Relaxed structures: TiMoN

In TiMoN, every Ti atom was replaced by Ru or W. Each began in the structure of TiMoN, and the atoms and the lattice relaxed within its symmetry.

TiMoN (I-4m2), relaxed in PBEsol:
{"group": "I-4m2", "cell": {"a": 4.202, "c": 7.947}, "sites": [["Mo", "4e", 0, 0, 0.2586], ["N", "2a", 0, 0, 0], ["N", "2c", 0, 0.5, 0.25], ["Ti", "4f", 0, 0.5, 0.5098]]}

RuMoN (I-4m2), unstable to distortion according to a learned potential, relaxed in PBEsol:
{"group": "I-4m2", "cell": {"a": 4.116, "c": 8.174}, "sites": [["Mo", "4e", 0, 0, 0.2476], ["N", "2a", 0, 0, 0], ["N", "2c", 0, 0.5, 0.25], ["Ru", "4f", 0, 0.5, 0.5132]]}

WMoN (I-4m2), held on the lattice of TiMoN, relaxed in PBEsol:
{"group": "I-4m2", "cell": {"a": 4.202, "c": 7.947}, "sites": [["Mo", "4e", 0, 0, 0.2644], ["N", "2a", 0, 0, 0], ["N", "2c", 0, 0.5, 0.25], ["W", "4f", 0, 0.5, 0.5103]]}
